Relaxed structures: HfTe2

Shear strain was applied to HfTe2 between [11-20] and [0001]. The strain is the decrease of the right angle between them, in hundredths of a radian. Only the atoms relaxed in the strained cells.

HfTe2 (P-3m1), +1.2% shear strain between [11-20] and [0001], relaxed in r2SCAN+D3(BJ) (VASP):
{"group": "P-1", "cell": {"a": 3.967, "b": 3.967, "c": 6.757, "alpha": 90.34, "beta": 90.34, "gamma": 120.0}, "sites": [["Hf", "1a", 0, 0, 0], ["Te", "2i", 0.3381, 0.6714, 0.2578]]}

HfTe2 (P-3m1), +1.2% shear strain between [11-20] and [0001], relaxed in rev-vdW-DF2 (VASP):
{"group": "P-1", "cell": {"a": 3.93, "b": 3.93, "c": 6.679, "alpha": 90.34, "beta": 90.34, "gamma": 120.0}, "sites": [["Hf", "1a", 0, 0, 0], ["Te", "2i", 0.3381, 0.6714, 0.2664]]}

HfTe2 (P-3m1), +2.4% shear strain between [11-20] and [0001], relaxed in r2SCAN+D3(BJ) (VASP):
{"group": "P-1", "cell": {"a": 3.967, "b": 3.967, "c": 6.757, "alpha": 90.69, "beta": 90.69, "gamma": 120.0}, "sites": [["Hf", "1a", 0, 0, 0], ["Te", "2i", 0.3429, 0.6761, 0.2578]]}

HfTe2 (P-3m1), +2.4% shear strain between [11-20] and [0001], relaxed in rev-vdW-DF2 (VASP):
{"group": "P-1", "cell": {"a": 3.93, "b": 3.93, "c": 6.679, "alpha": 90.69, "beta": 90.69, "gamma": 120.0}, "sites": [["Hf", "1a", 0, 0, 0], ["Te", "2i", 0.343, 0.6762, 0.2663]]}

HfTe2 (P-3m1), +3.6% shear strain between [11-20] and [0001], relaxed in r2SCAN+D3(BJ) (VASP):
{"group": "P-1", "cell": {"a": 3.967, "b": 3.967, "c": 6.758, "alpha": 91.03, "beta": 91.03, "gamma": 119.99}, "sites": [["Hf", "1a", 0, 0, 0], ["Te", "2i", 0.3476, 0.6808, 0.2578]]}

HfTe2 (P-3m1), +3.6% shear strain between [11-20] and [0001], relaxed in rev-vdW-DF2 (VASP):
{"group": "P-1", "cell": {"a": 3.93, "b": 3.93, "c": 6.68, "alpha": 91.03, "beta": 91.03, "gamma": 119.99}, "sites": [["Hf", "1a", 0, 0, 0], ["Te", "2i", 0.3478, 0.6808, 0.2663]]}
